Trigonal MnFePtNi from first principles

This crystal was modelled from MnFePdNi (P3m1; itself made from MnFe3 by substitution) by replacing Pd by Pt.

The geometry is from PBEsol (VASP, 500 eV cutoff) under symmetry constraints. Single-point runs followed with r2SCAN (VASP). Values from the machine-learned potential MACE-MPA-0 follow a separate relaxation.

Computing times, on virtual CPUs of a shared server
Method | k-points | One run
PBEsol (VASP) | 18×18×5 | 13 min on 6 CPUs
r2SCAN (VASP) | 18×18×5 | 8.9 min on 4 CPUs
MACE-MPA-0 | n/a | under 1 s on 1 CPU
One run is the wall time to compute the 4-atom cell from scratch, at fixed geometry with those k-points, plus any analysis of its bands, orbitals and charges, which differs between methods.

The density of states is a broadened average over interpolated bands, and can be 20% or more from the value at the Fermi level itself. The formation energy's elemental references include antiferromagnetic fcc Mn. The Fermi velocity is from interpolated bands, which at times puts it 10 to 20% too low. Bulk MnFePtNi was computed with parallel spins. At its relaxed geometry under PBEsol, one antiparallel start ends about 20 meV per magnetic atom higher, and no other order was tried.

Property | Method and value
Formation energy (eV/atom) | MACE-MPA-0 gives 0.005
Spin moment per atom (μB) | r2SCAN gives 1.81
Volume per atom (Å³) | MACE-MPA-0 gives 12.63
Bulk modulus (GPa) | MACE-MPA-0 gives 145
Density of states at E_F (states/eV per atom) | r2SCAN gives 0.48
Mean Fermi velocity (10⁵ m/s) | r2SCAN gives 4.9

At 0 K, MACE-MPA-0 finds no imaginary vibration in a supercell of 64 atoms.

The crystal is trigonal (P3m1). Its primitive cell in extended XYZ format, in Å:
4
Lattice="2.5921 0 0 -1.296 2.2448 0 0 0 8.1302" pbc="T T T"
Mn 0 0 0.034
Fe 1.296 0.748 1.869
Ni 1.296 0.748 6.254
Pt 0 0 4.037